Relaxed structures: Cs2SrMg2S4

Biaxial strain was applied to Cs2SrMg2S4 in the (001) plane. Positive strain is tensile. Indices refer to the conventional cell of the ordered crystal (C2/m). The atoms and the rest of the lattice relaxed, so that the only stress is the imposed one.

Cs2SrMg2S4 (C2/m), relaxed in HSE06 (our DFT code):
{"group": "C2/m", "cell": {"a": 16.36, "b": 4.253, "c": 8.208, "beta": 109.14}, "sites": [["Cs", "4i", 0.1245, 0, 0.535], ["Mg", "4i", 0.1739, 0.5, 0.9747], ["S", "4i", 0.0301, 0.5, 0.7751], ["S", "4i", 0.2047, 0, 0.1469], ["Sr", "2a", 0, 0, 0]]}

Cs2SrMg2S4 (C2/m), relaxed in PBEsol+D3(BJ) (SIESTA):
{"group": "C2/m", "cell": {"a": 15.853, "b": 4.174, "c": 7.878, "beta": 108.75}, "sites": [["Cs", "4i", 0.1271, 0, 0.5367], ["Mg", "4i", 0.1722, 0.5, 0.9756], ["S", "4i", 0.0253, 0.5, 0.7633], ["S", "4i", 0.2048, 0, 0.1591], ["Sr", "2a", 0, 0, 0]]}

Cs2SrMg2S4 (C2/m), -1.6% biaxial strain in the (001) plane, relaxed in HSE06 (our DFT code):
{"group": "C2/m", "cell": {"a": 16.099, "b": 4.185, "c": 8.261, "beta": 108.77}, "sites": [["Cs", "4i", 0.1256, 0, 0.5336], ["Mg", "4i", 0.1734, 0.5, 0.9733], ["S", "4i", 0.0292, 0.5, 0.7728], ["S", "4i", 0.2042, 0, 0.1482], ["Sr", "2a", 0, 0, 0]]}

Cs2SrMg2S4 (C2/m), -1.6% biaxial strain in the (001) plane, relaxed in PBEsol (our DFT code):
{"group": "C2/m", "cell": {"a": 15.872, "b": 4.15, "c": 8.116, "beta": 108.69}, "sites": [["Cs", "4i", 0.1257, 0, 0.5344], ["Mg", "4i", 0.1727, 0.5, 0.9736], ["S", "4i", 0.027, 0.5, 0.7682], ["S", "4i", 0.2041, 0, 0.1531], ["Sr", "2a", 0, 0, 0]]}

Cs2SrMg2S4 (C2/m), -1.6% biaxial strain in the (001) plane, relaxed in r2SCAN (our DFT code):
{"group": "C2/m", "cell": {"a": 16.058, "b": 4.184, "c": 8.259, "beta": 108.72}, "sites": [["Cs", "4i", 0.1263, 0, 0.5323], ["Mg", "4i", 0.1732, 0.5, 0.9733], ["S", "4i", 0.029, 0.5, 0.772], ["S", "4i", 0.204, 0, 0.1484], ["Sr", "2a", 0, 0, 0]]}

Cs2SrMg2S4 (C2/m), -1.6% biaxial strain in the (001) plane, relaxed in PBEsol+D3(BJ) (SIESTA):
{"group": "C2/m", "cell": {"a": 15.6, "b": 4.107, "c": 7.942, "beta": 108.32}, "sites": [["Cs", "4i", 0.1282, 0, 0.5358], ["Mg", "4i", 0.1718, 0.5, 0.9745], ["S", "4i", 0.0246, 0.5, 0.7618], ["S", "4i", 0.2044, 0, 0.1604], ["Sr", "2a", 0, 0, 0]]}

Cs2SrMg2S4 (C2/m), -0.8% biaxial strain in the (001) plane, relaxed in HSE06 (our DFT code):
{"group": "C2/m", "cell": {"a": 16.229, "b": 4.219, "c": 8.234, "beta": 108.95}, "sites": [["Cs", "4i", 0.125, 0, 0.5342], ["Mg", "4i", 0.1736, 0.5, 0.974], ["S", "4i", 0.0296, 0.5, 0.774], ["S", "4i", 0.2044, 0, 0.1476], ["Sr", "2a", 0, 0, 0]]}

Cs2SrMg2S4 (C2/m), -0.8% biaxial strain in the (001) plane, relaxed in PBEsol (our DFT code):
{"group": "C2/m", "cell": {"a": 16.001, "b": 4.184, "c": 8.088, "beta": 108.9}, "sites": [["Cs", "4i", 0.1252, 0, 0.535], ["Mg", "4i", 0.173, 0.5, 0.9743], ["S", "4i", 0.0274, 0.5, 0.7692], ["S", "4i", 0.2043, 0, 0.1524], ["Sr", "2a", 0, 0, 0]]}

Cs2SrMg2S4 (C2/m), -0.8% biaxial strain in the (001) plane, relaxed in r2SCAN (our DFT code):
{"group": "C2/m", "cell": {"a": 16.188, "b": 4.218, "c": 8.231, "beta": 108.91}, "sites": [["Cs", "4i", 0.1257, 0, 0.5329], ["Mg", "4i", 0.1735, 0.5, 0.9739], ["S", "4i", 0.0294, 0.5, 0.773], ["S", "4i", 0.2043, 0, 0.1477], ["Sr", "2a", 0, 0, 0]]}

Cs2SrMg2S4 (C2/m), -0.8% biaxial strain in the (001) plane, relaxed in PBEsol+D3(BJ) (SIESTA):
{"group": "C2/m", "cell": {"a": 15.726, "b": 4.14, "c": 7.91, "beta": 108.54}, "sites": [["Cs", "4i", 0.1276, 0, 0.5362], ["Mg", "4i", 0.1719, 0.5, 0.975], ["S", "4i", 0.0249, 0.5, 0.7625], ["S", "4i", 0.2046, 0, 0.1598], ["Sr", "2a", 0, 0, 0]]}

Cs2SrMg2S4 (C2/m), +0.8% biaxial strain in the (001) plane, relaxed in HSE06 (our DFT code):
{"group": "C2/m", "cell": {"a": 16.491, "b": 4.287, "c": 8.182, "beta": 109.32}, "sites": [["Cs", "4i", 0.124, 0, 0.5359], ["Mg", "4i", 0.1742, 0.5, 0.9754], ["S", "4i", 0.0306, 0.5, 0.7763], ["S", "4i", 0.205, 0, 0.1462], ["Sr", "2a", 0, 0, 0]]}

Cs2SrMg2S4 (C2/m), +0.8% biaxial strain in the (001) plane, relaxed in PBEsol (our DFT code):
{"group": "C2/m", "cell": {"a": 16.259, "b": 4.252, "c": 8.031, "beta": 109.3}, "sites": [["Cs", "4i", 0.1241, 0, 0.5364], ["Mg", "4i", 0.1735, 0.5, 0.9755], ["S", "4i", 0.0282, 0.5, 0.7713], ["S", "4i", 0.2048, 0, 0.1508], ["Sr", "2a", 0, 0, 0]]}

Cs2SrMg2S4 (C2/m), +0.8% biaxial strain in the (001) plane, relaxed in r2SCAN (our DFT code):
{"group": "C2/m", "cell": {"a": 16.45, "b": 4.286, "c": 8.176, "beta": 109.31}, "sites": [["Cs", "4i", 0.1246, 0, 0.5344], ["Mg", "4i", 0.174, 0.5, 0.9753], ["S", "4i", 0.0303, 0.5, 0.7752], ["S", "4i", 0.2048, 0, 0.1464], ["Sr", "2a", 0, 0, 0]]}

Cs2SrMg2S4 (C2/m), +0.8% biaxial strain in the (001) plane, relaxed in PBEsol+D3(BJ) (SIESTA):
{"group": "C2/m", "cell": {"a": 15.98, "b": 4.207, "c": 7.847, "beta": 108.96}, "sites": [["Cs", "4i", 0.1265, 0, 0.5372], ["Mg", "4i", 0.1724, 0.5, 0.9761], ["S", "4i", 0.0257, 0.5, 0.7641], ["S", "4i", 0.205, 0, 0.1584], ["Sr", "2a", 0, 0, 0]]}

Cs2SrMg2S4 (C2/m), +1.6% biaxial strain in the (001) plane, relaxed in HSE06 (our DFT code):
{"group": "C2/m", "cell": {"a": 16.622, "b": 4.321, "c": 8.157, "beta": 109.5}, "sites": [["Cs", "4i", 0.1236, 0, 0.537], ["Mg", "4i", 0.1745, 0.5, 0.9761], ["S", "4i", 0.0311, 0.5, 0.7776], ["S", "4i", 0.2053, 0, 0.1454], ["Sr", "2a", 0, 0, 0]]}

Cs2SrMg2S4 (C2/m), +1.6% biaxial strain in the (001) plane, relaxed in PBEsol (our DFT code):
{"group": "C2/m", "cell": {"a": 16.388, "b": 4.285, "c": 8.003, "beta": 109.5}, "sites": [["Cs", "4i", 0.1236, 0, 0.5372], ["Mg", "4i", 0.1737, 0.5, 0.9762], ["S", "4i", 0.0287, 0.5, 0.7724], ["S", "4i", 0.205, 0, 0.15], ["Sr", "2a", 0, 0, 0]]}

Cs2SrMg2S4 (C2/m), +1.6% biaxial strain in the (001) plane, relaxed in r2SCAN (our DFT code):
{"group": "C2/m", "cell": {"a": 16.58, "b": 4.32, "c": 8.149, "beta": 109.51}, "sites": [["Cs", "4i", 0.124, 0, 0.5352], ["Mg", "4i", 0.1743, 0.5, 0.976], ["S", "4i", 0.0308, 0.5, 0.7763], ["S", "4i", 0.2051, 0, 0.1457], ["Sr", "2a", 0, 0, 0]]}

Cs2SrMg2S4 (C2/m), +1.6% biaxial strain in the (001) plane, relaxed in PBEsol+D3(BJ) (SIESTA):
{"group": "C2/m", "cell": {"a": 16.107, "b": 4.24, "c": 7.815, "beta": 109.17}, "sites": [["Cs", "4i", 0.126, 0, 0.5378], ["Mg", "4i", 0.1726, 0.5, 0.9767], ["S", "4i", 0.0261, 0.5, 0.765], ["S", "4i", 0.2052, 0, 0.1577], ["Sr", "2a", 0, 0, 0]]}

Cs2SrMg2S4 (C2/m), +1.6% biaxial strain in the (001) plane, other dimensions held, relaxed in HSE06 (our DFT code):
{"group": "C2/m", "cell": {"a": 16.622, "b": 4.321, "c": 8.223, "beta": 109.42}, "sites": [["Cs", "4i", 0.1234, 0, 0.5375], ["Mg", "4i", 0.1744, 0.5, 0.9757], ["S", "4i", 0.0312, 0.5, 0.7784], ["S", "4i", 0.2051, 0, 0.1443], ["Sr", "2a", 0, 0, 0]]}

Cs2SrMg2S4 (C2/m), +1.6% biaxial strain in the (001) plane, other dimensions held, relaxed in PBEsol (our DFT code):
{"group": "C2/m", "cell": {"a": 16.388, "b": 4.285, "c": 8.073, "beta": 109.39}, "sites": [["Cs", "4i", 0.1233, 0, 0.5375], ["Mg", "4i", 0.1737, 0.5, 0.9758], ["S", "4i", 0.0288, 0.5, 0.7733], ["S", "4i", 0.2048, 0, 0.1488], ["Sr", "2a", 0, 0, 0]]}

Cs2SrMg2S4 (C2/m), +1.6% biaxial strain in the (001) plane, other dimensions held, relaxed in r2SCAN (our DFT code):
{"group": "C2/m", "cell": {"a": 16.58, "b": 4.32, "c": 8.217, "beta": 109.39}, "sites": [["Cs", "4i", 0.1238, 0, 0.5356], ["Mg", "4i", 0.1742, 0.5, 0.9756], ["S", "4i", 0.0308, 0.5, 0.7771], ["S", "4i", 0.2049, 0, 0.1445], ["Sr", "2a", 0, 0, 0]]}

Cs2SrMg2S4 (C2/m), +1.6% biaxial strain in the (001) plane, other dimensions held, relaxed in PBEsol+D3(BJ) (SIESTA):
{"group": "C2/m", "cell": {"a": 16.107, "b": 4.24, "c": 7.891, "beta": 109.03}, "sites": [["Cs", "4i", 0.1258, 0, 0.5376], ["Mg", "4i", 0.1727, 0.5, 0.9763], ["S", "4i", 0.0263, 0.5, 0.766], ["S", "4i", 0.2049, 0, 0.1566], ["Sr", "2a", 0, 0, 0]]}
